Relaxed structures: In4N3As

A uniaxial stress strained In4N3As along [0001]. Positive strain is tensile. Indices refer to the conventional cell of the ordered crystal (P3m1). The atoms and the rest of the lattice relaxed, so that the only stress is the imposed one.

In4N3As (P3m1), relaxed in SOGGA (VASP) (doubtful: the k-mesh, or the interpolation on it, may be too coarse):
{"group": "P3m1", "cell": {"a": 3.661, "c": 12.355}, "sites": [["As", "1b", "1/3", "2/3", 0.6788], ["In", "1b", "1/3", "2/3", 0.0156], ["In", "1b", "1/3", "2/3", 0.4631], ["In", "1c", "2/3", "1/3", 0.2392], ["In", "1c", "2/3", "1/3", 0.7917], ["N", "1b", "1/3", "2/3", 0.191], ["N", "1c", "2/3", "1/3", 0.4157], ["N", "1c", "2/3", "1/3", 0.9649]]}

In4N3As (P3m1), relaxed in HISS (our DFT code):
{"group": "P3m1", "cell": {"a": 3.667, "c": 12.173}, "sites": [["As", "1b", "1/3", "2/3", 0.6814], ["In", "1b", "1/3", "2/3", 0.0142], ["In", "1b", "1/3", "2/3", 0.4658], ["In", "1c", "2/3", "1/3", 0.2393], ["In", "1c", "2/3", "1/3", 0.7881], ["N", "1b", "1/3", "2/3", 0.1906], ["N", "1c", "2/3", "1/3", 0.4162], ["N", "1c", "2/3", "1/3", 0.9643]]}

In4N3As (P3m1), -1.2% uniaxial strain along [0001], relaxed in r2SCAN (our DFT code) (doubtful: the k-mesh, or the interpolation on it, may be too coarse):
{"group": "P3m1", "cell": {"a": 3.702, "c": 12.243}, "sites": [["As", "1b", "1/3", "2/3", 0.68], ["In", "1b", "1/3", "2/3", 0.0149], ["In", "1b", "1/3", "2/3", 0.4625], ["In", "1c", "2/3", "1/3", 0.2383], ["In", "1c", "2/3", "1/3", 0.7903], ["N", "1b", "1/3", "2/3", 0.1921], ["N", "1c", "2/3", "1/3", 0.4163], ["N", "1c", "2/3", "1/3", 0.9656]]}

In4N3As (P3m1), -1.2% uniaxial strain along [0001], relaxed in PBEsol (our DFT code) (doubtful: the k-mesh, or the interpolation on it, may be too coarse):
{"group": "P3m1", "cell": {"a": 3.683, "c": 12.237}, "sites": [["As", "1b", "1/3", "2/3", 0.6793], ["In", "1b", "1/3", "2/3", 0.0151], ["In", "1b", "1/3", "2/3", 0.4622], ["In", "1c", "2/3", "1/3", 0.2384], ["In", "1c", "2/3", "1/3", 0.791], ["N", "1b", "1/3", "2/3", 0.1919], ["N", "1c", "2/3", "1/3", 0.4162], ["N", "1c", "2/3", "1/3", 0.9658]]}

In4N3As (P3m1), -1.2% uniaxial strain along [0001], relaxed in SOGGA (VASP) (doubtful: the k-mesh, or the interpolation on it, may be too coarse):
{"group": "P3m1", "cell": {"a": 3.674, "c": 12.208}, "sites": [["As", "1b", "1/3", "2/3", 0.6789], ["In", "1b", "1/3", "2/3", 0.0151], ["In", "1b", "1/3", "2/3", 0.462], ["In", "1c", "2/3", "1/3", 0.2383], ["In", "1c", "2/3", "1/3", 0.7913], ["N", "1b", "1/3", "2/3", 0.1921], ["N", "1c", "2/3", "1/3", 0.4162], ["N", "1c", "2/3", "1/3", 0.9662]]}

In4N3As (P3m1), -1.2% uniaxial strain along [0001], relaxed in HISS (our DFT code):
{"group": "P3m1", "cell": {"a": 3.678, "c": 12.028}, "sites": [["As", "1b", "1/3", "2/3", 0.6814], ["In", "1b", "1/3", "2/3", 0.0138], ["In", "1b", "1/3", "2/3", 0.4644], ["In", "1c", "2/3", "1/3", 0.2384], ["In", "1c", "2/3", "1/3", 0.788], ["N", "1b", "1/3", "2/3", 0.1917], ["N", "1c", "2/3", "1/3", 0.4167], ["N", "1c", "2/3", "1/3", 0.9656]]}

In4N3As (P3m1), -2.4% uniaxial strain along [0001], relaxed in r2SCAN (our DFT code) (doubtful: the k-mesh, or the interpolation on it, may be too coarse):
{"group": "P3m1", "cell": {"a": 3.715, "c": 12.094}, "sites": [["As", "1b", "1/3", "2/3", 0.6801], ["In", "1b", "1/3", "2/3", 0.0144], ["In", "1b", "1/3", "2/3", 0.4612], ["In", "1c", "2/3", "1/3", 0.2374], ["In", "1c", "2/3", "1/3", 0.7899], ["N", "1b", "1/3", "2/3", 0.1932], ["N", "1c", "2/3", "1/3", 0.4168], ["N", "1c", "2/3", "1/3", 0.967]]}

In4N3As (P3m1), -2.4% uniaxial strain along [0001], relaxed in PBEsol (our DFT code) (doubtful: the k-mesh, or the interpolation on it, may be too coarse):
{"group": "P3m1", "cell": {"a": 3.697, "c": 12.088}, "sites": [["As", "1b", "1/3", "2/3", 0.6794], ["In", "1b", "1/3", "2/3", 0.0145], ["In", "1b", "1/3", "2/3", 0.461], ["In", "1c", "2/3", "1/3", 0.2375], ["In", "1c", "2/3", "1/3", 0.7906], ["N", "1b", "1/3", "2/3", 0.193], ["N", "1c", "2/3", "1/3", 0.4168], ["N", "1c", "2/3", "1/3", 0.9672]]}

In4N3As (P3m1), -2.4% uniaxial strain along [0001], relaxed in SOGGA (VASP) (doubtful: the k-mesh, or the interpolation on it, may be too coarse):
{"group": "P3m1", "cell": {"a": 3.687, "c": 12.06}, "sites": [["As", "1b", "1/3", "2/3", 0.679], ["In", "1b", "1/3", "2/3", 0.0145], ["In", "1b", "1/3", "2/3", 0.4606], ["In", "1c", "2/3", "1/3", 0.2373], ["In", "1c", "2/3", "1/3", 0.7909], ["N", "1b", "1/3", "2/3", 0.1933], ["N", "1c", "2/3", "1/3", 0.4168], ["N", "1c", "2/3", "1/3", 0.9677]]}

In4N3As (P3m1), -2.4% uniaxial strain along [0001], relaxed in HISS (our DFT code):
{"group": "P3m1", "cell": {"a": 3.691, "c": 11.882}, "sites": [["As", "1b", "1/3", "2/3", 0.6816], ["In", "1b", "1/3", "2/3", 0.0134], ["In", "1b", "1/3", "2/3", 0.463], ["In", "1c", "2/3", "1/3", 0.2374], ["In", "1c", "2/3", "1/3", 0.7876], ["N", "1b", "1/3", "2/3", 0.1929], ["N", "1c", "2/3", "1/3", 0.4172], ["N", "1c", "2/3", "1/3", 0.967]]}

In4N3As (P3m1), -3.6% uniaxial strain along [0001], relaxed in r2SCAN (our DFT code) (doubtful: the k-mesh, or the interpolation on it, may be too coarse):
{"group": "P3m1", "cell": {"a": 3.73, "c": 11.945}, "sites": [["As", "1b", "1/3", "2/3", 0.6807], ["In", "1b", "1/3", "2/3", 0.0137], ["In", "1b", "1/3", "2/3", 0.4601], ["In", "1c", "2/3", "1/3", 0.2365], ["In", "1c", "2/3", "1/3", 0.789], ["N", "1b", "1/3", "2/3", 0.1943], ["N", "1c", "2/3", "1/3", 0.4174], ["N", "1c", "2/3", "1/3", 0.9684]]}

In4N3As (P3m1), -3.6% uniaxial strain along [0001], relaxed in PBEsol (our DFT code) (doubtful: the k-mesh, or the interpolation on it, may be too coarse):
{"group": "P3m1", "cell": {"a": 3.712, "c": 11.94}, "sites": [["As", "1b", "1/3", "2/3", 0.6797], ["In", "1b", "1/3", "2/3", 0.0138], ["In", "1b", "1/3", "2/3", 0.4598], ["In", "1c", "2/3", "1/3", 0.2365], ["In", "1c", "2/3", "1/3", 0.7899], ["N", "1b", "1/3", "2/3", 0.1943], ["N", "1c", "2/3", "1/3", 0.4173], ["N", "1c", "2/3", "1/3", 0.9687]]}

In4N3As (P3m1), -3.6% uniaxial strain along [0001], relaxed in SOGGA (VASP) (doubtful: the k-mesh, or the interpolation on it, may be too coarse):
{"group": "P3m1", "cell": {"a": 3.703, "c": 11.911}, "sites": [["As", "1b", "1/3", "2/3", 0.6794], ["In", "1b", "1/3", "2/3", 0.0138], ["In", "1b", "1/3", "2/3", 0.4593], ["In", "1c", "2/3", "1/3", 0.2363], ["In", "1c", "2/3", "1/3", 0.7902], ["N", "1b", "1/3", "2/3", 0.1945], ["N", "1c", "2/3", "1/3", 0.4173], ["N", "1c", "2/3", "1/3", 0.9692]]}

In4N3As (P3m1), -3.6% uniaxial strain along [0001], relaxed in r2SCAN+D3(BJ) (our DFT code) (doubtful: the k-mesh, or the interpolation on it, may be too coarse):
{"group": "P3m1", "cell": {"a": 3.718, "c": 11.895}, "sites": [["As", "1b", "1/3", "2/3", 0.6804], ["In", "1b", "1/3", "2/3", 0.0136], ["In", "1b", "1/3", "2/3", 0.4601], ["In", "1c", "2/3", "1/3", 0.2363], ["In", "1c", "2/3", "1/3", 0.7889], ["N", "1b", "1/3", "2/3", 0.1945], ["N", "1c", "2/3", "1/3", 0.4176], ["N", "1c", "2/3", "1/3", 0.9687]]}

In4N3As (P3m1), -3.6% uniaxial strain along [0001], relaxed in HISS (our DFT code):
{"group": "P3m1", "cell": {"a": 3.705, "c": 11.736}, "sites": [["As", "1b", "1/3", "2/3", 0.6819], ["In", "1b", "1/3", "2/3", 0.0129], ["In", "1b", "1/3", "2/3", 0.4613], ["In", "1c", "2/3", "1/3", 0.2363], ["In", "1c", "2/3", "1/3", 0.7873], ["N", "1b", "1/3", "2/3", 0.1941], ["N", "1c", "2/3", "1/3", 0.4178], ["N", "1c", "2/3", "1/3", 0.9685]]}

In4N3As (P3m1), -3.6% uniaxial strain along [0001], other dimensions held, relaxed in r2SCAN (our DFT code) (doubtful: the k-mesh, or the interpolation on it, may be too coarse):
{"group": "P3m1", "cell": {"a": 3.689, "c": 11.945}, "sites": [["As", "1b", "1/3", "2/3", 0.6794], ["In", "1b", "1/3", "2/3", 0.0141], ["In", "1b", "1/3", "2/3", 0.4606], ["In", "1c", "2/3", "1/3", 0.2369], ["In", "1c", "2/3", "1/3", 0.7896], ["N", "1b", "1/3", "2/3", 0.194], ["N", "1c", "2/3", "1/3", 0.4173], ["N", "1c", "2/3", "1/3", 0.968]]}

In4N3As (P3m1), -3.6% uniaxial strain along [0001], other dimensions held, relaxed in PBEsol (our DFT code) (doubtful: the k-mesh, or the interpolation on it, may be too coarse):
{"group": "P3m1", "cell": {"a": 3.67, "c": 11.94}, "sites": [["As", "1b", "1/3", "2/3", 0.6787], ["In", "1b", "1/3", "2/3", 0.0141], ["In", "1b", "1/3", "2/3", 0.4606], ["In", "1c", "2/3", "1/3", 0.237], ["In", "1c", "2/3", "1/3", 0.7903], ["N", "1b", "1/3", "2/3", 0.1939], ["N", "1c", "2/3", "1/3", 0.4173], ["N", "1c", "2/3", "1/3", 0.9681]]}

In4N3As (P3m1), -3.6% uniaxial strain along [0001], other dimensions held, relaxed in SOGGA (VASP) (doubtful: the k-mesh, or the interpolation on it, may be too coarse):
{"group": "P3m1", "cell": {"a": 3.661, "c": 11.911}, "sites": [["As", "1b", "1/3", "2/3", 0.6782], ["In", "1b", "1/3", "2/3", 0.0142], ["In", "1b", "1/3", "2/3", 0.4599], ["In", "1c", "2/3", "1/3", 0.2368], ["In", "1c", "2/3", "1/3", 0.7907], ["N", "1b", "1/3", "2/3", 0.1942], ["N", "1c", "2/3", "1/3", 0.4173], ["N", "1c", "2/3", "1/3", 0.9686]]}

In4N3As (P3m1), -3.6% uniaxial strain along [0001], other dimensions held, relaxed in HISS (our DFT code):
{"group": "P3m1", "cell": {"a": 3.667, "c": 11.736}, "sites": [["As", "1b", "1/3", "2/3", 0.681], ["In", "1b", "1/3", "2/3", 0.013], ["In", "1b", "1/3", "2/3", 0.4621], ["In", "1c", "2/3", "1/3", 0.2368], ["In", "1c", "2/3", "1/3", 0.7877], ["N", "1b", "1/3", "2/3", 0.1937], ["N", "1c", "2/3", "1/3", 0.4177], ["N", "1c", "2/3", "1/3", 0.9681]]}
